W2RuCo (P4/mmm)

W2RuCo was modelled from W2RuNi (P4/mmm) by replacing Ni by Co.

Method
Structure relaxed by r2SCAN in the program VASP. Also run on that structure: RPA@r2SCAN (VASP). Relaxed separately: PBEsol (VASP) and the machine-learned potential PET-OMat-S.

Computing times, on virtual CPUs of a shared Intel Xeon server
Method | k-points | One run
r2SCAN (VASP) | 9×9×9 | 2.9 min on 1 CPU
PBEsol (VASP) | 9×9×9 | 75 s on 1 CPU
r2SCAN-L (VASP) | 9×9×9 | 78 s on 1 CPU
SCAN (VASP) | 9×9×9 | 3.7 min on 1 CPU
RPA@r2SCAN (VASP) | n/a | 47 min on 16 CPUs
PET-OMat-S | n/a | under 1 s on 1 CPU
One run is the wall time to compute the 4-atom cell from scratch, at fixed geometry with those k-points, plus any analysis of its bands, orbitals and charges, which differs between methods. The RPA's time for a cell covers about twenty starts of its program, on the primitive cell and several k-meshes, which count as one run.

The properties listed below are for a state with no moment on Co. The RPA's numerical error is about 5 meV per atom in a crystal with a clear gap and 15 in one without, or at times three times that, so it doesn't resolve smaller differences. Its formation energies count from magnetic elements whose own energies can be 0.1 to 0.2 eV per atom off. The Fermi velocity is from interpolated bands, which at times puts it 10 to 20% too low. The density of states is a broadened average over interpolated bands, and can be 20% or more from the value at the Fermi level itself.

Structure
The crystal is tetragonal (P4/mmm). Its primitive cell in POSCAR format:
W2RuCo
1.0
3.8453 0 0
0 3.8453 0
0 0 3.7532
Co Ru W
1 1 2
Direct
0 0 0
0.5 0.5 0
0 0.5 0.5
0.5 0 0.5

Stability
At 0 K, PBEsol finds no imaginary vibration at the zone centre. In r2SCAN it is unstable against its elements.

Properties
Formation energy (eV/atom): r2SCAN gives 0.135, PBEsol gives 0.035, RPA@r2SCAN gives 0.099, PET-OMat-S gives 0.054
Volume per atom (Å³): r2SCAN gives 13.87, PBEsol gives 13.67, PET-OMat-S gives 14.12
Bulk modulus (GPa): r2SCAN gives 313, PBEsol gives 318, PET-OMat-S gives 279
Density of states at E_F (states/eV per atom): r2SCAN gives 0.75, PBEsol gives 0.82
Shear modulus (GPa): r2SCAN gives 132, PBEsol gives 138, PET-OMat-S gives 108
Highest phonon at Γ (cm⁻¹): PBEsol gives 238, PET-OMat-S gives 231
Mean Fermi velocity (10⁵ m/s): r2SCAN gives 5.3, PBEsol gives 5.0

It has no band gap in r2SCAN, and the states at the Fermi level are mainly Co d, W d and Ru d.